Relaxed structures: Cd4Se3Te

In Cd4Se3Te, every Cd atom was replaced by Mg, Zn or Hg. Each began in the structure of Cd4Se3Te, and the atoms and the lattice relaxed within its symmetry.

Mg4Se3Te (P3m1), relaxed in r2SCAN (VASP):
{"group": "P3m1", "cell": {"a": 4.304, "c": 13.936}, "sites": [["Mg", "1a", 0, 0, 0.2659], ["Mg", "1a", 0, 0, 0.7452], ["Mg", "1c", "2/3", "1/3", 0.5054], ["Mg", "1c", "2/3", "1/3", 0.9852], ["Se", "1a", 0, 0, 0.5605], ["Se", "1c", "2/3", "1/3", 0.3206], ["Se", "1c", "2/3", "1/3", 0.8005], ["Te", "1a", 0, 0, 0.0649]]}

Mg4Se3Te (P3m1), relaxed in PBE (GPAW):
{"group": "P3m1", "cell": {"a": 4.34, "c": 14.034}, "sites": [["Mg", "1a", 0, 0, 0.2658], ["Mg", "1a", 0, 0, 0.7454], ["Mg", "1c", "2/3", "1/3", 0.5054], ["Mg", "1c", "2/3", "1/3", 0.9856], ["Se", "1a", 0, 0, 0.5604], ["Se", "1c", "2/3", "1/3", 0.3203], ["Se", "1c", "2/3", "1/3", 0.8006], ["Te", "1a", 0, 0, 0.0648]]}

Zn4Se3Te (P3m1), relaxed in PBE (GPAW):
{"group": "P3m1", "cell": {"a": 4.126, "c": 13.546}, "sites": [["Se", "1a", 0, 0, 0.5622], ["Se", "1c", "2/3", "1/3", 0.3196], ["Se", "1c", "2/3", "1/3", 0.8047], ["Te", "1a", 0, 0, 0.064], ["Zn", "1a", 0, 0, 0.2608], ["Zn", "1a", 0, 0, 0.746], ["Zn", "1c", "2/3", "1/3", 0.5034], ["Zn", "1c", "2/3", "1/3", 0.9876]]}

Hg4Se3Te (P3m1), relaxed in PBE (GPAW):
{"group": "P3m1", "cell": {"a": 4.5, "c": 14.734}, "sites": [["Hg", "1a", 0, 0, 0.2594], ["Hg", "1a", 0, 0, 0.7467], ["Hg", "1c", "2/3", "1/3", 0.5037], ["Hg", "1c", "2/3", "1/3", 0.989], ["Se", "1a", 0, 0, 0.5618], ["Se", "1c", "2/3", "1/3", 0.3185], ["Se", "1c", "2/3", "1/3", 0.8052], ["Te", "1a", 0, 0, 0.064]]}

Hg4Se3Te (P3m1), held on the lattice of Cd4Se3Te, relaxed in PBE (GPAW):
{"group": "P3m1", "cell": {"a": 4.447, "c": 14.528}, "sites": [["Hg", "1a", 0, 0, 0.2597], ["Hg", "1a", 0, 0, 0.7469], ["Hg", "1c", "2/3", "1/3", 0.504], ["Hg", "1c", "2/3", "1/3", 0.9887], ["Se", "1a", 0, 0, 0.5616], ["Se", "1c", "2/3", "1/3", 0.3185], ["Se", "1c", "2/3", "1/3", 0.8047], ["Te", "1a", 0, 0, 0.0643]]}
